Relaxed structures: Sn3Se2S4

In a sheet of Sn3Se2S4, a fraction x of the Se atoms was replaced by Te. Every composition used one cell of 9 atoms with 2 of these sites, and the atoms and the in-plane lattice relaxed.

A sheet of Sn3Se2S4, relaxed in r2SCAN (VASP):
9
Lattice="6.4507 -0.0005 0 -3.2249 5.586 0 0 0 16.2569" pbc="T T F"
Se 4.292 0 6.521
S 1.079 1.856 6.682
S -2.147 3.73 6.682
Sn 0 0 8.128
Sn 3.226 1.897 8.128
Sn 0 3.688 8.128
S 5.372 1.855 9.575
S 2.147 3.73 9.575
Se 2.158 0 9.736

A sheet of Sn3Se2S4, relaxed in PBEsol (VASP):
9
Lattice="6.4024 -0.0005 0 -3.2008 5.5447 0 0 0 16.2569" pbc="T T F"
Se 4.259 0 6.509
S 1.071 1.841 6.669
S -2.13 3.703 6.669
Sn 0 0 8.128
Sn 3.201 1.883 8.128
Sn 0 3.661 8.128
S 5.332 1.841 9.588
S 2.131 3.703 9.588
Se 2.143 0 9.748

A sheet of Sn3Se2S4, relaxed in PBEsol+D3(BJ) (GPAW):
9
Lattice="6.3424 -0.0005 0 -3.1708 5.4925 0 0 0 16.2569" pbc="T T F"
Se 4.22 0 6.504
S 1.061 1.824 6.662
S -2.11 3.668 6.662
Sn 0 0 8.128
Sn 3.171 1.863 8.128
Sn 0 3.629 8.128
S 5.282 1.823 9.595
S 2.111 3.668 9.595
Se 2.123 0 9.753

A sheet of Sn3Se2S4, relaxed in TPSS (VASP):
9
Lattice="6.4679 -0.0005 0 -3.2335 5.6012 0 0 0 16.2569" pbc="T T F"
Se 4.304 0 6.507
S 1.081 1.861 6.669
S -2.152 3.74 6.669
Sn 0 0 8.128
Sn 3.234 1.902 8.128
Sn 0 3.699 8.128
S 5.387 1.86 9.588
S 2.153 3.74 9.588
Se 2.164 0 9.75

A sheet of Sn3Se2S4, relaxed in LDA (CP2K):
9
Lattice="6.3488 -0.0005 0 -3.174 5.4978 0 0 0 16.2569" pbc="T T F"
Se 4.225 0 6.524
S 1.061 1.826 6.679
S -2.113 3.671 6.679
Sn 0 0 8.128
Sn 3.175 1.863 8.128
Sn 0 3.634 8.128
S 5.288 1.826 9.578
S 2.113 3.671 9.578
Se 2.124 0 9.733

A sheet of Sn3TeSeS4, relaxed in r2SCAN (VASP):
9
Lattice="6.5318 -0.0005 0 -3.2654 5.6552 0 0 0 16.3162" pbc="T T F"
Se 4.335 0 6.538
S 1.097 1.869 6.697
S -2.169 3.786 6.697
Sn 6.504 -0.001 8.131
Sn 3.28 1.948 8.131
Sn 0.014 3.707 8.131
S 5.44 1.878 9.56
S 2.175 3.776 9.56
Te 2.187 0 9.978

A sheet of Sn3TeSeS4, relaxed in PBEsol (VASP):
9
Lattice="6.4768 -0.0005 0 -3.238 5.6082 0 0 0 16.3162" pbc="T T F"
Se 4.295 0 6.525
S 1.089 1.852 6.683
S -2.15 3.756 6.683
Sn 6.45 -0.001 8.131
Sn 3.253 1.931 8.131
Sn 0.014 3.677 8.131
S 5.394 1.862 9.576
S 2.156 3.746 9.576
Te 2.169 0 9.985

A sheet of Sn3TeSeS4, relaxed in PBEsol+D3(BJ) (GPAW):
9
Lattice="6.4104 -0.0005 0 -3.2048 5.5513 0 0 0 16.3162" pbc="T T F"
Se 4.252 0 6.52
S 1.078 1.833 6.676
S -2.127 3.718 6.676
Sn 6.386 -0.001 8.131
Sn 3.218 1.907 8.132
Sn 0.013 3.644 8.132
S 5.339 1.843 9.584
S 2.134 3.708 9.584
Te 2.146 0 9.988

A sheet of Sn3TeSeS4, relaxed in TPSS (VASP):
9
Lattice="6.5446 -0.0005 0 -3.2719 5.6672 0 0 0 16.3162" pbc="T T F"
Se 4.343 0 6.522
S 1.099 1.873 6.683
S -2.173 3.794 6.683
Sn 6.517 -0.001 8.131
Sn 3.287 1.951 8.131
Sn 0.014 3.715 8.131
S 5.451 1.882 9.576
S 2.179 3.784 9.576
Te 2.191 0 9.99

A sheet of Sn3TeSeS4, relaxed in LDA (CP2K):
9
Lattice="6.4242 -0.0005 0 -3.2116 5.5625 0 0 0 16.3162" pbc="T T F"
Se 4.26 0 6.54
S 1.08 1.836 6.693
S -2.132 3.726 6.693
Sn 6.397 -0.001 8.132
Sn 3.227 1.912 8.132
Sn 0.015 3.65 8.132
S 5.351 1.847 9.565
S 2.139 3.714 9.565
Te 2.15 0 9.97

A sheet of Sn3Te2S4, relaxed in r2SCAN (VASP):
9
Lattice="6.6143 -0.0005 0 -3.3067 5.7243 0 0 0 16.3637" pbc="T T F"
Te 4.386 0 6.353
S 1.109 1.892 6.763
S -2.198 3.832 6.763
Sn 0 0 8.182
Sn 3.307 2.003 8.182
Sn 0 3.72 8.182
S 5.505 1.891 9.601
S 2.198 3.832 9.601
Te 2.228 0 10.011

A sheet of Sn3Te2S4, relaxed in PBEsol (VASP):
9
Lattice="6.5504 -0.0005 0 -3.2747 5.6723 0 0 0 16.3637" pbc="T T F"
Te 4.34 0 6.347
S 1.1 1.872 6.746
S -2.175 3.8 6.746
Sn 0 0 8.182
Sn 3.275 1.985 8.182
Sn 0 3.687 8.182
S 5.451 1.872 9.617
S 2.176 3.799 9.617
Te 2.21 0 10.017

A sheet of Sn3Te2S4, relaxed in PBEsol+D3(BJ) (GPAW):
9
Lattice="6.4799 -0.0005 0 -3.2395 5.6106 0 0 0 16.3637" pbc="T T F"
Te 4.294 0 6.343
S 1.087 1.852 6.738
S -2.152 3.758 6.738
Sn 0 0 8.182
Sn 3.24 1.956 8.182
Sn 0 3.654 8.182
S 5.393 1.852 9.626
S 2.153 3.758 9.626
Te 2.186 0 10.021

A sheet of Sn3Te2S4, relaxed in TPSS (VASP):
9
Lattice="6.6227 -0.0005 0 -3.3109 5.7336 0 0 0 16.3637" pbc="T T F"
Te 4.391 0 6.341
S 1.111 1.895 6.746
S -2.2 3.839 6.746
Sn 0 0 8.182
Sn 3.311 2.006 8.182
Sn 0 3.727 8.182
S 5.512 1.894 9.617
S 2.201 3.838 9.617
Te 2.232 0 10.023

A sheet of Sn3Te2S4, relaxed in LDA (CP2K):
9
Lattice="6.4998 -0.0005 0 -3.2494 5.627 0 0 0 16.3637" pbc="T T F"
Te 4.307 0 6.361
S 1.091 1.857 6.758
S -2.158 3.77 6.758
Sn 0 0 8.182
Sn 3.25 1.966 8.182
Sn 0 3.661 8.182
S 5.409 1.857 9.606
S 2.159 3.77 9.606
Te 2.192 0 10.003
